Tetragonal LiCuH2 from first principles

LiCuH2 was derived from LiAgF2 (P4/mmm; itself made from LiF by substitution) by replacing Ag by Cu, then replacing F by H, then relaxing it anew from a structure of space group I-42d.

The geometry is from PBE (Quantum ESPRESSO, 45 Ry cutoff) under symmetry constraints. Single-point runs followed with r2SCAN+D3(BJ) (VASP). Values from the machine-learned potential MACE-MPA-0 follow a separate relaxation.

Computing times, on virtual CPUs of a shared server
Method | k-points | One run
PBE (Quantum ESPRESSO) | 7×7×7 | 2.4 min on 1 CPU
r2SCAN+D3(BJ) (VASP) | 7×7×7 | not given
MACE-MPA-0 | n/a | under 1 s on 1 CPU
One run is the wall time to compute the 8-atom cell from scratch, at fixed geometry with those k-points, plus any analysis of its bands, orbitals and charges, which differs between methods.

In PBE, the conduction edge lies off the points of symmetry and was only roughly located, which at times puts the electron mass 10% or more off.

The crystal is tetragonal (I-42d). Its primitive cell in POSCAR format:
LiCuH2
1.0
-2.1327 2.1327 3.7588
2.1327 -2.1327 3.7588
2.1327 2.1327 -3.7588
Li H Cu
2 4 2
Direct
0 0 0
0.75 0.25 0.5
0.1676 0.125 0.5426
0.875 0.4176 0.0426
0.5824 0.625 0.4574
0.375 0.8324 0.9574
0.5 0.5 0
0.25 0.75 0.5

Li has 4 H at 1.89 Å; Cu has 4 H at 1.67 Å.

Property | Method and value
Band gap (eV) | PBE gives 1.86, r2SCAN+D3(BJ) gives 2.13
Formation energy (eV/atom) | PBE gives −0.187, MACE-MPA-0 gives −0.230
Volume per atom (Å³) | PBE gives 8.55, MACE-MPA-0 gives 8.72
Bulk modulus (GPa) | MACE-MPA-0 gives 53
Harmonic-mean electron mass (m_e) | PBE gives 0.619

In PBE the gap is indirect; the valence edge is mainly Cu d and H s.

At 0 K, MACE-MPA-0 finds no imaginary vibration in a supercell of 64 atoms.